Crystal record: Li3CoNi5Ge3 (Imm2)

This crystal was built from MnCo2Ge (Fm-3m) by replacing Mn by Li, then replacing 83.3% of the Co by Ni in an ordered pattern.

We optimised the atoms and lattice with plane-wave r2SCAN, keeping the symmetry. For comparison we relaxed it with the hybrid HISS, PBEsol and the machine-learned potential PET-OMat-S.

Computing times, on virtual CPUs of a shared AMD EPYC server
Method | k-points | One run
r2SCAN | 8×8×8 | 3.4 min on 1 CPU
PBEsol | 8×8×8 | 1.8 min on 1 CPU
HISS | 8×8×8 | 3.9 min on 12 CPUs
PET-OMat-S | n/a | under 1 s on 1 CPU
One run is the wall time to compute the 12-atom cell from scratch, at fixed geometry with those k-points, plus any analysis of its bands, orbitals and charges, which differs between methods.

The properties listed below are for a state with no moment on Co or Ni. HISS tends to make a metal's bands too wide and its moments too large, so a GGA is often nearer to measurement. HISS is a doubly range-separated hybrid on PBE, with exact exchange only at middle range. The density of states is a broadened average over interpolated bands, and can be 20% or more from the value at the Fermi level itself.

The crystal is orthorhombic, Imm2 (No. 44), with a = 4.006 Å, b = 12.014 Å, c = 5.482 Å. Its sites are Li 4d (0, 0.3330, 0.002), 2a (0, 0, 0.997); Ni 4d (0, 0.1684, 0.750), 4d (0, 0.1662, 0.251), 2b (0, 1/2, 0.248); Co 2b (1/2, 0, 0.250); Ge 4d (0, 0.3354, 0.502), 2a (0, 0, 0.497).

Property | Method and value
Formation energy (eV/atom) | r2SCAN gives −0.284, PBEsol gives −0.366, PET-OMat-S gives −0.345
Volume per atom (Å³) | r2SCAN gives 10.99, HISS gives 10.77, PBEsol gives 10.89, PET-OMat-S gives 11.31
Bulk modulus (GPa) | PBEsol gives 154, PET-OMat-S gives 134
Density of states within 0.4 eV of E_F (states/eV per atom) | r2SCAN gives 0.55, HISS gives 0.32, PBEsol gives 0.57
Shear modulus (GPa) | PBEsol gives 40, PET-OMat-S gives 36
Debye temperature from elasticity (K) | PBEsol gives 350, PET-OMat-S gives 334

It has no band gap in r2SCAN. It has none in HISS either.

At 0 K, r2SCAN finds no imaginary vibration at the zone centre.